Computed properties of CdHgZn3S5 (R3m)

The starting structure is that of ZnS (R3m), with 1/5 of the Zn replaced by Hg and 1/5 of the Zn replaced by Cd in one ordered arrangement.

Method
We optimised the atoms and lattice with plane-wave PBEsol in VASP, keeping the symmetry. For comparison we relaxed it with the machine-learned potential PET-OMAD-S.

Computing times, on virtual CPUs of a shared server
Method | k-points | One run
PBEsol (VASP) | 7×7×7 | 4.8 min on 1 CPU
PET-OMAD-S | n/a | under 1 s on 1 CPU
One run is the wall time to compute the 10-atom cell from scratch, at fixed geometry with those k-points, plus any analysis of its bands, orbitals and charges, which differs between methods.

Spin-orbit coupling is left out of the properties listed below, though the crystal holds Hg. The formation energy's elemental references include the S8 molecule.

Structure
The crystal is trigonal (R3m). Its primitive cell in extended XYZ format, in Å:
10
Lattice="-3.9097 0 0 1.9548 -3.3859 0 1.9548 1.1286 16.2219" pbc="T T T"
S 0 0 15.702
S 0 -2.257 12.158
S 1.955 -1.129 8.576
S 0 -2.257 5.551
S 0 0 2.516
Zn -1.955 -1.129 6.264
Zn 0 -2.257 3.233
Zn 0 0 0.198
Cd 0 0 13.19
Hg 0 -2.257 9.665

Zn has 4 S at 2.31 to 2.37 Å; Cd has 4 S at 2.48 to 2.51 Å; Hg has 4 S at 2.49 to 2.51 Å.

Properties
Property | PBEsol | PET-OMAD-S
Band gap (eV) | 0.68 | n/a
Formation energy (eV/atom) | −0.613 | −0.630
Volume per atom (Å³) | 21.47 | 21.42
Bulk modulus (GPa) | 69 | 67
Harmonic-mean electron mass (m_e) | 0.117 | n/a
Harmonic-mean hole mass (m_e) | 0.39 | n/a
Shear modulus (GPa) | 24 | 24

In PBEsol the gap is direct; the valence edge is mainly S p; the conduction edge is mainly S s and Zn s.

Stability
At 0 K, PBEsol finds no imaginary vibration at the zone centre.